Relaxed structures: NaAu3HfTe4

One point defect at a time was put into NaAu3HfTe4: Hf-on-Na antisite; Te vacancy; Hf vacancy. The perfect cell has 36 atoms. Its lattice was held, and the atoms relaxed.

A neutral Hf-on-Na antisite in NaAu3HfTe4 (P-43m), 36-atom cell, relaxed in r2SCAN (VASP):
{"group": "I-43m", "cell": {"a": 13.069}, "sites": [["Au", "24g", 0.0056, 0.2498, 0.7502], ["Hf", "2a", 0, 0, 0], ["Hf", "8c", 0.2426, 0.2426, 0.7574], ["Na", "6b", 0, 0, 0.5], ["Te", "8c", 0.1194, 0.1194, 0.8806], ["Te", "24g", 0.1306, 0.1306, 0.3668]]}

A neutral Hf-on-Na antisite in NaAu3HfTe4 (P-43m), 36-atom cell, relaxed in PBEsol (VASP):
{"group": "I-43m", "cell": {"a": 12.944}, "sites": [["Au", "24g", 0.0029, 0.2494, 0.7506], ["Hf", "2a", 0, 0, 0], ["Hf", "8c", 0.2429, 0.2429, 0.7571], ["Na", "6b", 0, 0, 0.5], ["Te", "8c", 0.1198, 0.1198, 0.8802], ["Te", "24g", 0.1305, 0.1305, 0.3682]]}

A neutral Te vacancy in NaAu3HfTe4 (P-43m), 36-atom cell, relaxed in r2SCAN (VASP):
{"group": "R3m", "cell": {"a": 18.482, "c": 11.318}, "sites": [["Au", "9b", 0.0842, 0.1685, 0.6668], ["Au", "9b", 0.1044, 0.0522, 0.3078], ["Au", "18c", 0.0049, 0.252, 0.0038], ["Hf", "3a", 0, 0, 0.506], ["Hf", "9b", 0.004, 0.502, 0.4973], ["Na", "3a", 0, 0, 0.0738], ["Na", "9b", 0.001, 0.5005, 0.9934], ["Te", "9b", 0.0841, 0.1682, 0.9154], ["Te", "9b", 0.1604, 0.0802, 0.5766], ["Te", "9b", 0.1672, 0.3344, 0.5903], ["Te", "18c", 0.099, 0.4221, 0.9161]]}

A neutral Te vacancy in NaAu3HfTe4 (P-43m), 36-atom cell, relaxed in PBEsol (VASP):
{"group": "R3m", "cell": {"a": 18.305, "c": 11.21}, "sites": [["Au", "9b", 0.084, 0.1681, 0.6659], ["Au", "9b", 0.1075, 0.0537, 0.3131], ["Au", "18c", 0.0044, 0.2515, 0.0027], ["Hf", "3a", 0, 0, 0.5068], ["Hf", "9b", 0.0054, 0.5027, 0.4963], ["Na", "3a", 0, 0, 0.0818], ["Na", "9b", 0.0024, 0.5012, 0.9914], ["Te", "9b", 0.0831, 0.1661, 0.9153], ["Te", "9b", 0.1617, 0.0808, 0.576], ["Te", "9b", 0.1673, 0.3345, 0.5884], ["Te", "18c", 0.0999, 0.4224, 0.9163]]}

A neutral Hf vacancy in NaAu3HfTe4 (P-43m), 36-atom cell, spin-polarized, relaxed in r2SCAN (VASP):
{"group": "I-43m", "cell": {"a": 13.069}, "sites": [["Au", "12d", 0, 0.25, 0.5], ["Au", "12e", 0, 0, 0.2444], ["Hf", "6b", 0, 0, 0.5], ["Na", "8c", 0.2431, 0.2431, 0.2431], ["Te", "8c", 0.113, 0.113, 0.113], ["Te", "24g", 0.1197, 0.1197, 0.6223]]}

A neutral Hf vacancy in NaAu3HfTe4 (P-43m), 36-atom cell, spin-polarized, relaxed in PBEsol (VASP) (doubtful):
{"group": "I-43m", "cell": {"a": 12.944}, "sites": [["Au", "12d", 0, 0.25, 0.5], ["Au", "12e", 0, 0, 0.2482], ["Hf", "6b", 0, 0, 0.5], ["Na", "8c", 0.2402, 0.2402, 0.2402], ["Te", "8c", 0.1111, 0.1111, 0.1111], ["Te", "24g", 0.1206, 0.1206, 0.6228]]}
